Trigonal ZrMoTeO8 from first principles

ZrMoTeO8 was built from ZrMo2O8 (P-3m1) by replacing 50% of the Mo by Te in an ordered pattern.

We optimised the atoms and lattice with plane-wave PBE+D3(BJ) in VASP, keeping the symmetry. We then ran G0W0@PBE (VASP) on the result. For comparison we relaxed it with the machine-learned potential PET-OMAD-S+D3(BJ).

Computing times, on virtual CPUs of a shared server
Method | k-points | One run
PBE+D3(BJ) (VASP) | 5×5×4 | not given
SCAN (GPAW) | 5×5×4 | 8.3 min on 6 CPUs
HSE06 (VASP) | 3×3×3 | not given
G0W0@PBE (VASP) | 2×2×2 | not given
PET-OMAD-S+D3(BJ) | n/a | under 1 s on 1 CPU
One run is the wall time to compute the 11-atom cell from scratch, at fixed geometry with those k-points, plus any analysis of its bands, orbitals and charges, which differs between methods.

The G0W0@PBE gap is rough, as its k-mesh is coarse. Spin-orbit coupling is left out of the properties listed below, though the crystal holds Te.

The crystal is trigonal (P3m1). Its primitive cell in fractional coordinates:
a, b, c = 5.856, 5.856, 6.24 Å; α, β, γ = 90°, 90°, 120°
O 0.6667 0.3333 0.431
O 0.3333 0.6667 0.5926
O 0.8332 0.1668 0.8031
O 0.1668 0.8332 0.1872
O 0.1668 0.3336 0.1872
O 0.8332 0.6664 0.8031
O 0.3336 0.1668 0.8031
O 0.6664 0.8332 0.1872
Zr 0 0 0.9955
Te 0.3333 0.6667 0.3039
Mo 0.6667 0.3333 0.7062

At 0 K, PBE+D3(BJ) finds it unstable, with imaginary vibration at the zone centre (down to 35i cm⁻¹).

Band gap (eV): PBE+D3(BJ) gives 3.09, G0W0@PBE gives 5.40
Formation energy (eV/atom): PBE+D3(BJ) gives −1.916
Volume per atom (Å³): PBE+D3(BJ) gives 16.85, PET-OMAD-S+D3(BJ) gives 16.55
Long-wavelength refractive index: PBE+D3(BJ) gives 1.95

In PBE+D3(BJ) the gap is nearly direct; the valence edge is mainly O p; the conduction edge is mainly O p and Te s.